Ta2VN3 (P-6m2)

This crystal was built from Nb2VN3 (P-6m2; itself made from NbN by substitution) by replacing Nb by Ta.

How was it computed?
VASP relaxed the cell in PBE, with PBE PAW potentials (N, V_sv, Ta_pv), a 520 eV cutoff, Gaussian smearing of 0.1 eV. A copy was also relaxed with the machine-learned potential PET-MAD-S 1.6.

Computing times, on virtual CPUs of a shared server
Method | k-points | One run
PBE (VASP) | 16×16×5 | not given
r2SCAN (GPAW) | 16×16×5 | 7.3 min on 4 CPUs
PET-MAD-S 1.6 | n/a | under 1 s on 1 CPU
One run is the wall time to compute the 6-atom cell from scratch, at fixed geometry with those k-points, plus any analysis of its bands, orbitals and charges, which differs between methods.

The density of states is a broadened average over interpolated bands, and can be 20% or more from the value at the Fermi level itself. The orbitals' densities at the program's own Fermi level add up to more than the PBE density of states. Two such values in three are over 10% too low, and some by half.

Where are the atoms?
The crystal is hexagonal (P-6m2). Its primitive cell in fractional coordinates:
a, b, c = 2.901, 2.901, 8.446 Å; α, β, γ = 90°, 90°, 120°
N 0.3333 0.6667 0.8445
N 0.3333 0.6667 0.1555
N 0.3333 0.6667 0.5
V 0.6667 0.3333 0
Ta 0.6667 0.3333 0.3268
Ta 0.6667 0.3333 0.6732

What does the calculation predict?
Formation energy (eV/atom): PBE gives −1.117, PET-MAD-S 1.6 gives −1.341
Volume per atom (Å³): PBE gives 10.26, PET-MAD-S 1.6 gives 10.12
Bulk modulus (GPa): PET-MAD-S 1.6 gives 298
Density of states at E_F (states/eV per atom): PBE gives 0.07

It has no band gap in PBE, and the states at the Fermi level are mainly Ta d and V d.

What is known of its stability?
At 0 K, PET-MAD-S 1.6 finds no imaginary vibration in a supercell of 24 atoms.